Orthorhombic KLuZr2O6 from first principles

KLuZr2O6 was built from KLaHf2O6 (Pmm2; itself made from BaTiO3 by substitution) by replacing Hf by Ti, then replacing Ti by Zr, then replacing La by Lu.

How was it computed?
Structure relaxed by r2SCAN in our DFT code. Also run on that structure: the hybrid PBE0@PBE (GPAW). Relaxed separately: PBE (VASP).

Computing times, on virtual CPUs of a shared Intel Xeon (Granite Rapids) server
Method | k-points | One run
r2SCAN (our DFT code) | 7×3×6 | 2 min on 1 CPU
r2SCAN (VASP) | 7×3×6 | not given
PBE (VASP) | 7×3×6 | not given
SCAN (VASP) | 7×3×6 | not given
PBE0@PBE (GPAW) | 4×2×4 | not given
One run is the wall time to compute the 10-atom cell from scratch, at fixed geometry with those k-points, plus any analysis of its bands, orbitals and charges, which differs between methods.

The cell's proportions changed by 40% as it relaxed. A machine-learned potential finds that this structure, once disturbed, distorts and gains at least 46 meV per atom.

Where are the atoms?
{"space_group": "Pmm2 (No. 25)", "abc_angstrom": [3.604, 7.971, 5.099], "angles": [90, 90, 90], "sites": [["O", "2h", 0.5, 0.2444, 0.0411], ["O", "1a", 0, 0, 0.0203], ["O", "2g", 0, 0.1732, 0.4936], ["O", "1b", 0, 0.5, 0.8087], ["K", "1d", 0.5, 0.5, 0.3736], ["Lu", "1c", 0.5, 0, 0.2913], ["Zr", "2g", 0, 0.2454, 0.8583]]}

K has 4 O at 2.65 to 2.86 Å; Lu has 8 O at 2.27 to 2.49 Å; Zr has 5 O at 1.95 to 2.12 Å.

What does the calculation predict?
Method | Band gap (eV) | Formation energy (eV/atom) | Volume per atom (Å³) | Harmonic-mean electron mass (m_e)
r2SCAN | 4.24 | −3.374 | 14.65 | 0.508
PBE0@PBE | 6.02 | n/a | n/a | n/a
PBE | 3.64 | −3.123 | 15.06 | 0.490

In r2SCAN the gap is indirect; the valence edge is mainly O p.

What is known of its stability?
At 0 K, the machine-learned potential MACE-MPA-0 finds it unstable, with imaginary vibration at the zone centre (down to 84i cm⁻¹).